Relaxed structures: SrSnS2

Films of SrSnS2 with (010) faces were cut to different thicknesses. Each has the bulk's composition, and bare surfaces. The in-plane lattice was held at the bulk's, and all atoms relaxed.

The (010) surface of SrSnS2 (P21/c), 5.8 Å film, relaxed in r2SCAN:
8
Lattice="6.0255 -0.0079 0 -0.4927 5.9566 0 0 0 15.9667" pbc="T T F"
S 3.936 5.433 6.515
Sn 4.062 2.87 6.608
Sr 0.904 5.738 6.572
S 0.691 2.75 6.769
S 3.704 2.746 9.198
Sn 1.049 2.874 9.358
Sr 3.917 5.734 9.395
S 0.924 5.437 9.452

The (010) surface of SrSnS2 (P21/c), 5.8 Å film, relaxed in PBEsol:
8
Lattice="5.9309 0.0006 0 -0.4767 5.8664 0 0 0 15.9667" pbc="T T F"
S 3.854 5.396 6.536
Sr 0.875 5.642 6.578
S 0.753 2.708 6.718
Sn 3.984 2.805 6.656
S 3.718 2.708 9.249
Sn 1.019 2.805 9.311
S 0.889 5.396 9.431
Sr 3.84 5.643 9.389

The (010) surface of SrSnS2 (P21/c), 11.7 Å film, relaxed in r2SCAN:
16
Lattice="6.0255 -0.0079 0 -0.4927 5.9566 0 0 0 21.8161" pbc="T T F"
Sn 4.07 2.933 6.492
S 3.971 5.491 6.47
Sr 0.939 5.811 6.526
S 0.686 2.818 6.721
S 3.668 2.739 9.07
Sn 1.058 2.866 9.319
S 0.963 5.452 9.436
Sr 3.969 5.739 9.425
Sr 1.563 0.21 12.391
S 4.57 0.497 12.38
Sn 4.475 3.082 12.497
S 1.864 3.21 12.746
S 4.847 3.13 15.095
Sr 4.594 0.137 15.29
S 1.562 0.458 15.347
Sn 1.463 3.015 15.324

The (010) surface of SrSnS2 (P21/c), 11.7 Å film, relaxed in PBEsol:
16
Lattice="5.9309 0.0006 0 -0.4767 5.8664 0 0 0 21.8161" pbc="T T F"
S 3.87 5.455 6.51
Sn 3.972 2.874 6.612
Sr 0.892 5.716 6.567
S 0.712 2.775 6.765
S 3.657 2.751 9.205
Sn 1.013 2.839 9.386
S 0.927 5.457 9.447
Sr 3.892 5.701 9.432
Sr 1.562 0.166 12.384
S 4.528 0.41 12.369
Sn 4.441 3.028 12.43
S 1.798 3.116 12.611
S 4.742 3.092 15.051
Sr 4.563 0.151 15.249
Sn 1.483 2.994 15.204
S 1.584 0.412 15.306

The (010) surface of SrSnS2 (P21/c), 17.5 Å film, relaxed in r2SCAN:
24
Lattice="6.0255 -0.0079 0 -0.4927 5.9566 0 0 0 27.6654" pbc="T T F"
Sn 4.061 2.908 6.434
S 3.963 5.465 6.428
Sr 0.932 5.787 6.485
S 0.675 2.793 6.675
S 3.655 2.703 9.009
Sn 1.047 2.837 9.271
S 0.955 5.423 9.396
Sr 3.961 5.705 9.387
Sr 1.548 0.191 12.34
S 4.557 0.497 12.333
Sn 4.487 3.079 12.388
S 1.884 3.197 12.691
S 4.897 3.193 14.975
Sr 4.56 0.187 15.326
S 1.545 0.501 15.332
Sn 1.474 3.082 15.278
S 3.967 5.419 18.269
Sr 0.948 5.709 18.278
Sn 4.06 2.833 18.394
S 0.642 2.707 18.656
S 3.688 2.789 20.99
Sn 1.048 2.912 21.231
S 0.95 5.469 21.238
Sr 3.944 5.783 21.18

The (010) surface of SrSnS2 (P21/c), 17.5 Å film, relaxed in PBEsol:
24
Lattice="5.9309 0.0006 0 -0.4767 5.8664 0 0 0 27.6654" pbc="T T F"
S 3.871 5.422 6.506
Sn 3.973 2.842 6.608
Sr 0.893 5.684 6.57
S 0.71 2.741 6.78
S 3.656 2.722 9.2
Sn 1.015 2.812 9.4
S 0.927 5.428 9.449
Sr 3.892 5.673 9.432
Sr 1.547 0.153 12.37
S 4.515 0.412 12.351
Sn 4.453 3.02 12.392
S 1.83 3.111 12.649
S 4.796 3.111 15.016
Sr 4.513 0.154 15.296
S 1.549 0.412 15.314
Sn 1.487 3.02 15.274
S 3.893 5.428 18.216
Sr 0.927 5.673 18.234
Sn 3.981 2.812 18.265
S 0.691 2.722 18.466
S 3.675 2.741 20.886
Sn 1.008 2.841 21.058
Sr 3.858 5.684 21.096
S 0.906 5.422 21.16
